Relaxed structures: InAl3N3P

In InAl3N3P, one P atom in 4 was replaced by S, As or Se. All runs used one cell of 32 atoms, in which the atoms and the lattice relaxed.

InAl3N3P (P3m1), relaxed in r2SCAN:
{"group": "P3m1", "cell": {"a": 3.379, "c": 11.238}, "sites": [["Al", "1b", "1/3", "2/3", 0.2254], ["Al", "1b", "1/3", "2/3", 0.7451], ["Al", "1c", "2/3", "1/3", 0.5331], ["In", "1c", "2/3", "1/3", 0.9864], ["N", "1b", "1/3", "2/3", 0.0591], ["N", "1b", "1/3", "2/3", 0.5778], ["N", "1c", "2/3", "1/3", 0.7903], ["P", "1c", "2/3", "1/3", 0.3228]]}

InAl3N3P (P3m1), relaxed in PBEsol:
{"group": "P3m1", "cell": {"a": 3.365, "c": 11.287}, "sites": [["Al", "1b", "1/3", "2/3", 0.4649], ["Al", "1c", "2/3", "1/3", 0.2544], ["Al", "1c", "2/3", "1/3", 0.7762], ["In", "1b", "1/3", "2/3", 0.0153], ["N", "1b", "1/3", "2/3", 0.2104], ["N", "1c", "2/3", "1/3", 0.4219], ["N", "1c", "2/3", "1/3", 0.9416], ["P", "1b", "1/3", "2/3", 0.6753]]}

InAl3N3P (P3m1), relaxed in r2SCAN+SOC:
{"group": "P3m1", "cell": {"a": 3.379, "c": 11.237}, "sites": [["Al", "1b", "1/3", "2/3", 0.5331], ["Al", "1c", "2/3", "1/3", 0.2254], ["Al", "1c", "2/3", "1/3", 0.7451], ["In", "1b", "1/3", "2/3", 0.9864], ["N", "1b", "1/3", "2/3", 0.7903], ["N", "1c", "2/3", "1/3", 0.059], ["N", "1c", "2/3", "1/3", 0.5778], ["P", "1b", "1/3", "2/3", 0.3228]]}

InAl3N3P (P3m1), relaxed in HSE06:
{"group": "P3m1", "cell": {"a": 3.381, "c": 11.182}, "sites": [["Al", "1b", "1/3", "2/3", 0.467], ["Al", "1c", "2/3", "1/3", 0.2545], ["Al", "1c", "2/3", "1/3", 0.7746], ["In", "1b", "1/3", "2/3", 0.0128], ["N", "1b", "1/3", "2/3", 0.2087], ["N", "1c", "2/3", "1/3", 0.4222], ["N", "1c", "2/3", "1/3", 0.9423], ["P", "1b", "1/3", "2/3", 0.6779]]}

S substituting for P in InAl3N3P (P3m1), 1 in 4, relaxed in r2SCAN:
{"group": "P3m1", "cell": {"a": 6.75, "c": 11.249}, "sites": [["Al", "1a", 0, 0, 0.4587], ["Al", "1c", "2/3", "1/3", 0.255], ["Al", "1c", "2/3", "1/3", 0.7778], ["Al", "3d", 0.1672, 0.3344, 0.2555], ["Al", "3d", 0.1705, 0.341, 0.7732], ["Al", "3d", 0.5009, 0.0019, 0.4655], ["In", "1a", 0, 0, 0.0155], ["In", "3d", 0.0018, 0.5009, 0.0144], ["N", "1a", 0, 0, 0.214], ["N", "1c", "2/3", "1/3", 0.4225], ["N", "1c", "2/3", "1/3", 0.9426], ["N", "3d", 0.0008, 0.5004, 0.2128], ["N", "3d", 0.1655, 0.331, 0.9374], ["N", "3d", 0.1656, 0.3313, 0.4242], ["P", "3d", 0.5023, 0.0047, 0.6757], ["S", "1a", 0, 0, 0.6777]]}

S substituting for P in InAl3N3P (P3m1), 1 in 4, relaxed in PBEsol:
{"group": "P3m1", "cell": {"a": 6.745, "c": 11.241}, "sites": [["Al", "1a", 0, 0, 0.4586], ["Al", "1c", "2/3", "1/3", 0.2541], ["Al", "1c", "2/3", "1/3", 0.7789], ["Al", "3d", 0.1671, 0.3342, 0.2548], ["Al", "3d", 0.1707, 0.3414, 0.7735], ["Al", "3d", 0.5009, 0.0018, 0.4646], ["In", "1a", 0, 0, 0.016], ["In", "3d", 0.0021, 0.501, 0.015], ["N", "1a", 0, 0, 0.2137], ["N", "1c", "2/3", "1/3", 0.4222], ["N", "1c", "2/3", "1/3", 0.9444], ["N", "3d", 0.0008, 0.5004, 0.2127], ["N", "3d", 0.1655, 0.3311, 0.9386], ["N", "3d", 0.1657, 0.3314, 0.4241], ["P", "3d", 0.5028, 0.0055, 0.6751], ["S", "1a", 0, 0, 0.677]]}

S substituting for P in InAl3N3P (P3m1), 1 in 4, relaxed in r2SCAN+SOC:
{"group": "P3m1", "cell": {"a": 6.75, "c": 11.248}, "sites": [["Al", "1a", 0, 0, 0.4587], ["Al", "1c", "2/3", "1/3", 0.255], ["Al", "1c", "2/3", "1/3", 0.7778], ["Al", "3d", 0.1672, 0.3344, 0.2554], ["Al", "3d", 0.1705, 0.341, 0.7732], ["Al", "3d", 0.5009, 0.0019, 0.4655], ["In", "1a", 0, 0, 0.0155], ["In", "3d", 0.0018, 0.5009, 0.0144], ["N", "1a", 0, 0, 0.214], ["N", "1c", "2/3", "1/3", 0.4225], ["N", "1c", "2/3", "1/3", 0.9426], ["N", "3d", 0.0008, 0.5004, 0.2128], ["N", "3d", 0.1655, 0.331, 0.9374], ["N", "3d", 0.1656, 0.3313, 0.4242], ["P", "3d", 0.5023, 0.0046, 0.6758], ["S", "1a", 0, 0, 0.6777]]}

S substituting for P in InAl3N3P (P3m1), 1 in 4, relaxed in HSE06:
{"group": "P3m1", "cell": {"a": 6.745, "c": 11.22}, "sites": [["Al", "1a", 0, 0, 0.4578], ["Al", "1c", "2/3", "1/3", 0.2546], ["Al", "1c", "2/3", "1/3", 0.7786], ["Al", "3d", 0.1672, 0.3345, 0.2551], ["Al", "3d", 0.1704, 0.3409, 0.7739], ["Al", "3d", 0.5009, 0.0019, 0.4648], ["In", "1a", 0, 0, 0.0154], ["In", "3d", 0.0018, 0.5009, 0.0143], ["N", "1a", 0, 0, 0.2134], ["N", "1c", "2/3", "1/3", 0.4223], ["N", "1c", "2/3", "1/3", 0.9439], ["N", "3d", 0.0008, 0.5004, 0.2122], ["N", "3d", 0.1655, 0.3311, 0.9387], ["N", "3d", 0.1657, 0.3313, 0.4239], ["P", "3d", 0.5024, 0.0048, 0.6759], ["S", "1a", 0, 0, 0.6778]]}

As substituting for P in InAl3N3P (P3m1), 1 in 4, relaxed in r2SCAN:
{"group": "P3m1", "cell": {"a": 6.761, "c": 11.302}, "sites": [["Al", "1a", 0, 0, 0.4599], ["Al", "1c", "2/3", "1/3", 0.2554], ["Al", "1c", "2/3", "1/3", 0.7753], ["Al", "3d", 0.0005, 0.5003, 0.4661], ["Al", "3d", 0.1672, 0.3345, 0.2543], ["Al", "3d", 0.1698, 0.3397, 0.7774], ["As", "1a", 0, 0, 0.6735], ["In", "1a", 0, 0, 0.0141], ["In", "3d", 0.5005, 0.0011, 0.015], ["N", "1a", 0, 0, 0.2108], ["N", "1c", "2/3", "1/3", 0.4223], ["N", "1c", "2/3", "1/3", 0.9405], ["N", "3d", 0.1672, 0.3344, 0.9422], ["N", "3d", 0.1673, 0.3346, 0.4208], ["N", "3d", 0.5002, 0.0004, 0.2101], ["P", "3d", 0.5002, 0.0003, 0.6769]]}

As substituting for P in InAl3N3P (P3m1), 1 in 4, relaxed in PBEsol:
{"group": "P3m1", "cell": {"a": 6.741, "c": 11.33}, "sites": [["Al", "1a", 0, 0, 0.4579], ["Al", "1c", "2/3", "1/3", 0.2549], ["Al", "1c", "2/3", "1/3", 0.7763], ["Al", "3d", 0.0005, 0.5002, 0.4648], ["Al", "3d", 0.1673, 0.3346, 0.2537], ["Al", "3d", 0.1701, 0.3401, 0.7787], ["As", "1a", 0, 0, 0.672], ["In", "1a", 0, 0, 0.0153], ["In", "3d", 0.5006, 0.0012, 0.0161], ["N", "1a", 0, 0, 0.2114], ["N", "1c", "2/3", "1/3", 0.4221], ["N", "1c", "2/3", "1/3", 0.9413], ["N", "3d", 0.1672, 0.3344, 0.9432], ["N", "3d", 0.1674, 0.3347, 0.4206], ["N", "3d", 0.5002, 0.0004, 0.2104], ["P", "3d", 0.5002, 0.0004, 0.6755]]}

As substituting for P in InAl3N3P (P3m1), 1 in 4, relaxed in r2SCAN+SOC:
{"group": "P3m1", "cell": {"a": 6.76, "c": 11.303}, "sites": [["Al", "1a", 0, 0, 0.4599], ["Al", "1c", "2/3", "1/3", 0.2554], ["Al", "1c", "2/3", "1/3", 0.7753], ["Al", "3d", 0.0005, 0.5003, 0.4661], ["Al", "3d", 0.1673, 0.3345, 0.2542], ["Al", "3d", 0.1698, 0.3396, 0.7775], ["As", "1a", 0, 0, 0.6735], ["In", "1a", 0, 0, 0.0141], ["In", "3d", 0.5005, 0.0011, 0.015], ["N", "1a", 0, 0, 0.2107], ["N", "1c", "2/3", "1/3", 0.4223], ["N", "1c", "2/3", "1/3", 0.9405], ["N", "3d", 0.1672, 0.3344, 0.9422], ["N", "3d", 0.1673, 0.3346, 0.4208], ["N", "3d", 0.5002, 0.0004, 0.2101], ["P", "3d", 0.5002, 0.0003, 0.6768]]}

As substituting for P in InAl3N3P (P3m1), 1 in 4, relaxed in HSE06:
{"group": "P3m1", "cell": {"a": 6.773, "c": 11.222}, "sites": [["Al", "1a", 0, 0, 0.4605], ["Al", "1c", "2/3", "1/3", 0.255], ["Al", "1c", "2/3", "1/3", 0.7748], ["Al", "3d", 0.0006, 0.5003, 0.4668], ["Al", "3d", 0.1673, 0.3346, 0.2538], ["Al", "3d", 0.1695, 0.339, 0.777], ["As", "1a", 0, 0, 0.6746], ["In", "1a", 0, 0, 0.0127], ["In", "3d", 0.5005, 0.001, 0.0137], ["N", "1a", 0, 0, 0.2092], ["N", "1c", "2/3", "1/3", 0.4224], ["N", "1c", "2/3", "1/3", 0.9421], ["N", "3d", 0.1672, 0.3343, 0.9438], ["N", "3d", 0.1673, 0.3346, 0.4208], ["N", "3d", 0.5002, 0.0004, 0.2087], ["P", "3d", 0.5, 0, 0.6782]]}

Se substituting for P in InAl3N3P (P3m1), 1 in 4, relaxed in r2SCAN:
{"group": "P3m1", "cell": {"a": 6.777, "c": 11.28}, "sites": [["Al", "1a", 0, 0, 0.4489], ["Al", "1c", "2/3", "1/3", 0.2554], ["Al", "1c", "2/3", "1/3", 0.7774], ["Al", "3d", 0.1683, 0.3366, 0.2546], ["Al", "3d", 0.1738, 0.3476, 0.776], ["Al", "3d", 0.5004, 0.0008, 0.4658], ["In", "1a", 0, 0, 0.0159], ["In", "3d", 0.0001, 0.5001, 0.0149], ["N", "1a", 0, 0, 0.2168], ["N", "1c", "2/3", "1/3", 0.4227], ["N", "1c", "2/3", "1/3", 0.9422], ["N", "3d", 0.0004, 0.5002, 0.2121], ["N", "3d", 0.1662, 0.3325, 0.9399], ["N", "3d", 0.1669, 0.3339, 0.4224], ["P", "3d", 0.502, 0.0041, 0.6768], ["Se", "1a", 0, 0, 0.6729]]}

Se substituting for P in InAl3N3P (P3m1), 1 in 4, relaxed in PBEsol:
{"group": "P3m1", "cell": {"a": 6.77, "c": 11.27}, "sites": [["Al", "1a", 0, 0, 0.4487], ["Al", "1c", "2/3", "1/3", 0.2546], ["Al", "1c", "2/3", "1/3", 0.7783], ["Al", "3d", 0.1683, 0.3365, 0.2539], ["Al", "3d", 0.174, 0.3481, 0.7765], ["Al", "3d", 0.5004, 0.0008, 0.4649], ["In", "1a", 0, 0, 0.0165], ["In", "3d", 0.0003, 0.5001, 0.0154], ["N", "1a", 0, 0, 0.2163], ["N", "1c", "2/3", "1/3", 0.4226], ["N", "1c", "2/3", "1/3", 0.9437], ["N", "3d", 0.0003, 0.5002, 0.2119], ["N", "3d", 0.1662, 0.3324, 0.9412], ["N", "3d", 0.167, 0.334, 0.4223], ["P", "3d", 0.5024, 0.0048, 0.6761], ["Se", "1a", 0, 0, 0.6723]]}

Se substituting for P in InAl3N3P (P3m1), 1 in 4, relaxed in r2SCAN+SOC:
{"group": "P3m1", "cell": {"a": 6.776, "c": 11.278}, "sites": [["Al", "1a", 0, 0, 0.4489], ["Al", "1c", "2/3", "1/3", 0.2554], ["Al", "1c", "2/3", "1/3", 0.7774], ["Al", "3d", 0.1683, 0.3366, 0.2546], ["Al", "3d", 0.1737, 0.3475, 0.7761], ["Al", "3d", 0.5004, 0.0008, 0.4658], ["In", "1a", 0, 0, 0.016], ["In", "3d", 0.0001, 0.5001, 0.0149], ["N", "1a", 0, 0, 0.2168], ["N", "1c", "2/3", "1/3", 0.4227], ["N", "1c", "2/3", "1/3", 0.9422], ["N", "3d", 0.0004, 0.5002, 0.212], ["N", "3d", 0.1662, 0.3325, 0.9399], ["N", "3d", 0.167, 0.3339, 0.4224], ["P", "3d", 0.502, 0.004, 0.6768], ["Se", "1a", 0, 0, 0.6729]]}

Se substituting for P in InAl3N3P (P3m1), 1 in 4, relaxed in HSE06:
{"group": "P3m1", "cell": {"a": 6.77, "c": 11.252}, "sites": [["Al", "1a", 0, 0, 0.4482], ["Al", "1c", "2/3", "1/3", 0.255], ["Al", "1c", "2/3", "1/3", 0.7782], ["Al", "3d", 0.1683, 0.3367, 0.2542], ["Al", "3d", 0.1738, 0.3475, 0.7768], ["Al", "3d", 0.5004, 0.0008, 0.4651], ["In", "1a", 0, 0, 0.0158], ["In", "3d", 0.0001, 0.5, 0.0148], ["N", "1a", 0, 0, 0.216], ["N", "1c", "2/3", "1/3", 0.4225], ["N", "1c", "2/3", "1/3", 0.9434], ["N", "3d", 0.0004, 0.5002, 0.2114], ["N", "3d", 0.1663, 0.3325, 0.9412], ["N", "3d", 0.1669, 0.3339, 0.4222], ["P", "3d", 0.502, 0.0041, 0.6769], ["Se", "1a", 0, 0, 0.673]]}
